Relaxed structures: In2GaP2As

In In2GaP2As, one Ga atom in 5 was replaced by Mg, Si or Sn. All runs used one cell of 30 atoms, in which the atoms and the lattice relaxed.

In2GaP2As (I-4m2), relaxed in r2SCAN+D3(BJ)-ATM:
{"group": "I-4m2", "cell": {"a": 4.087, "c": 17.523}, "sites": [["As", "2c", 0, 0.5, 0.25], ["Ga", "2b", 0, 0, 0.5], ["In", "4e", 0, 0, 0.1588], ["P", "4f", 0, 0.5, 0.5726]]}

Mg substituting for Ga in In2GaP2As (I-4m2), 1 in 5, relaxed in r2SCAN:
{"group": "I-4", "cell": {"a": 9.242, "c": 17.515}, "sites": [["As", "2c", 0, 0.5, 0.25], ["As", "8g", 0.097, 0.199, 0.7524], ["Ga", "8g", 0.0932, 0.7005, 0.4985], ["In", "4e", 0, 0, 0.3405], ["In", "8g", 0.0989, 0.6988, 0.1582], ["In", "8g", 0.1059, 0.699, 0.8416], ["Mg", "2a", 0, 0, 0], ["P", "4f", 0, 0.5, 0.5731], ["P", "8g", 0.1047, 0.1966, 0.4271], ["P", "8g", 0.1061, 0.2132, 0.0743]]}

Mg substituting for Ga in In2GaP2As (I-4m2), 1 in 5, relaxed in PBEsol:
{"group": "I-4", "cell": {"a": 9.212, "c": 17.423}, "sites": [["As", "2c", 0, 0.5, 0.25], ["As", "8g", 0.0969, 0.199, 0.7525], ["Ga", "8g", 0.0925, 0.7005, 0.4986], ["In", "4e", 0, 0, 0.3406], ["In", "8g", 0.0989, 0.6988, 0.1581], ["In", "8g", 0.1061, 0.699, 0.8417], ["Mg", "2a", 0, 0, 0], ["P", "4f", 0, 0.5, 0.5733], ["P", "8g", 0.1051, 0.1964, 0.427], ["P", "8g", 0.1061, 0.2135, 0.0741]]}

Mg substituting for Ga in In2GaP2As (I-4m2), 1 in 5, relaxed in r2SCAN+D3(BJ)-ATM:
{"group": "I-4", "cell": {"a": 9.205, "c": 17.458}, "sites": [["As", "2c", 0, 0.5, 0.25], ["As", "8g", 0.097, 0.1991, 0.7524], ["Ga", "8g", 0.0931, 0.7004, 0.4986], ["In", "4e", 0, 0, 0.3405], ["In", "8g", 0.0989, 0.6989, 0.1581], ["In", "8g", 0.1059, 0.6991, 0.8416], ["Mg", "2a", 0, 0, 0], ["P", "4f", 0, 0.5, 0.5731], ["P", "8g", 0.1048, 0.1966, 0.4271], ["P", "8g", 0.106, 0.2131, 0.0741]]}

Mg substituting for Ga in In2GaP2As (I-4m2), 1 in 5, relaxed in HSE06:
{"group": "I-4", "cell": {"a": 9.222, "c": 17.606}, "sites": [["As", "2c", 0, 0.5, 0.25], ["As", "8g", 0.0971, 0.199, 0.7523], ["Ga", "8g", 0.0937, 0.7004, 0.4986], ["In", "4e", 0, 0, 0.3407], ["In", "8g", 0.0985, 0.6988, 0.1581], ["In", "8g", 0.1059, 0.6991, 0.8416], ["Mg", "2a", 0, 0, 0], ["P", "4f", 0, 0.5, 0.5734], ["P", "8g", 0.1045, 0.1969, 0.4268], ["P", "8g", 0.1059, 0.2126, 0.0746]]}

Si substituting for Ga in In2GaP2As (I-4m2), 1 in 5, relaxed in r2SCAN:
{"group": "I-4", "cell": {"a": 9.212, "c": 17.453}, "sites": [["As", "2c", 0, 0.5, 0.25], ["As", "8g", 0.1026, 0.2006, 0.7479], ["Ga", "8g", 0.102, 0.7005, 0.5012], ["In", "4e", 0, 0, 0.3423], ["In", "8g", 0.0947, 0.701, 0.8415], ["In", "8g", 0.1012, 0.7013, 0.1586], ["P", "4f", 0, 0.5, 0.572], ["P", "8g", 0.096, 0.1911, 0.0702], ["P", "8g", 0.098, 0.2016, 0.4278], ["Si", "2a", 0, 0, 0]]}

Si substituting for Ga in In2GaP2As (I-4m2), 1 in 5, relaxed in PBEsol:
{"group": "I-4", "cell": {"a": 9.177, "c": 17.38}, "sites": [["As", "2c", 0, 0.5, 0.25], ["As", "8g", 0.1027, 0.2006, 0.7478], ["Ga", "8g", 0.1024, 0.7005, 0.5013], ["In", "4e", 0, 0, 0.3425], ["In", "8g", 0.0944, 0.701, 0.8416], ["In", "8g", 0.1011, 0.7013, 0.1584], ["P", "4f", 0, 0.5, 0.5718], ["P", "8g", 0.0962, 0.1914, 0.0702], ["P", "8g", 0.0977, 0.2018, 0.4278], ["Si", "2a", 0, 0, 0]]}

Si substituting for Ga in In2GaP2As (I-4m2), 1 in 5, relaxed in r2SCAN+D3(BJ)-ATM:
{"group": "I-4", "cell": {"a": 9.179, "c": 17.379}, "sites": [["As", "2c", 0, 0.5, 0.25], ["As", "8g", 0.1026, 0.2006, 0.7479], ["Ga", "8g", 0.1021, 0.7005, 0.5012], ["In", "4e", 0, 0, 0.3424], ["In", "8g", 0.0947, 0.701, 0.8416], ["In", "8g", 0.1011, 0.7013, 0.1585], ["P", "4f", 0, 0.5, 0.5718], ["P", "8g", 0.0961, 0.1913, 0.0701], ["P", "8g", 0.098, 0.2016, 0.4279], ["Si", "2a", 0, 0, 0]]}

Si substituting for Ga in In2GaP2As (I-4m2), 1 in 5, relaxed in HSE06:
{"group": "I-4", "cell": {"a": 9.218, "c": 17.445}, "sites": [["As", "2c", 0, 0.5, 0.25], ["As", "8g", 0.1027, 0.2007, 0.7478], ["Ga", "8g", 0.1024, 0.7004, 0.5013], ["In", "4e", 0, 0, 0.3423], ["In", "8g", 0.0944, 0.7012, 0.8415], ["In", "8g", 0.1013, 0.7013, 0.1586], ["P", "4f", 0, 0.5, 0.5724], ["P", "8g", 0.0956, 0.1905, 0.0704], ["P", "8g", 0.0977, 0.2018, 0.4274], ["Si", "2a", 0, 0, 0]]}

Sn substituting for Ga in In2GaP2As (I-4m2), 1 in 5, relaxed in r2SCAN:
{"group": "I-4", "cell": {"a": 9.282, "c": 17.6}, "sites": [["As", "2c", 0, 0.5, 0.25], ["As", "8g", 0.0974, 0.1981, 0.7511], ["Ga", "8g", 0.0914, 0.7013, 0.5003], ["In", "4e", 0, 0, 0.3415], ["In", "8g", 0.1023, 0.6966, 0.8397], ["In", "8g", 0.1037, 0.6974, 0.1599], ["P", "4f", 0, 0.5, 0.5732], ["P", "8g", 0.1044, 0.1969, 0.4276], ["P", "8g", 0.1072, 0.2167, 0.0774], ["Sn", "2a", 0, 0, 0]]}

Sn substituting for Ga in In2GaP2As (I-4m2), 1 in 5, relaxed in PBEsol:
{"group": "I-4", "cell": {"a": 9.244, "c": 17.529}, "sites": [["As", "2c", 0, 0.5, 0.25], ["As", "8g", 0.0978, 0.1981, 0.7507], ["Ga", "8g", 0.0921, 0.7012, 0.5005], ["In", "4e", 0, 0, 0.3419], ["In", "8g", 0.1015, 0.6967, 0.8398], ["In", "8g", 0.1039, 0.6976, 0.1598], ["P", "4f", 0, 0.5, 0.5731], ["P", "8g", 0.1038, 0.1973, 0.4277], ["P", "8g", 0.1067, 0.2155, 0.0773], ["Sn", "2a", 0, 0, 0]]}

Sn substituting for Ga in In2GaP2As (I-4m2), 1 in 5, relaxed in r2SCAN+D3(BJ)-ATM:
{"group": "I-4", "cell": {"a": 9.248, "c": 17.529}, "sites": [["As", "2c", 0, 0.5, 0.25], ["As", "8g", 0.0974, 0.1981, 0.7511], ["Ga", "8g", 0.0912, 0.7013, 0.5003], ["In", "4e", 0, 0, 0.3416], ["In", "8g", 0.1024, 0.6966, 0.8398], ["In", "8g", 0.1037, 0.6974, 0.1598], ["P", "4f", 0, 0.5, 0.5731], ["P", "8g", 0.1045, 0.1969, 0.4277], ["P", "8g", 0.1072, 0.2168, 0.0773], ["Sn", "2a", 0, 0, 0]]}

Sn substituting for Ga in In2GaP2As (I-4m2), 1 in 5, relaxed in HSE06:
{"group": "I-4", "cell": {"a": 9.285, "c": 17.594}, "sites": [["As", "2c", 0, 0.5, 0.25], ["As", "8g", 0.0976, 0.1983, 0.7511], ["Ga", "8g", 0.0921, 0.7014, 0.5003], ["In", "4e", 0, 0, 0.3413], ["In", "8g", 0.1022, 0.6965, 0.8397], ["In", "8g", 0.1035, 0.6975, 0.1599], ["P", "4f", 0, 0.5, 0.5733], ["P", "8g", 0.1039, 0.1972, 0.4271], ["P", "8g", 0.1068, 0.2154, 0.0774], ["Sn", "2a", 0, 0, 0]]}
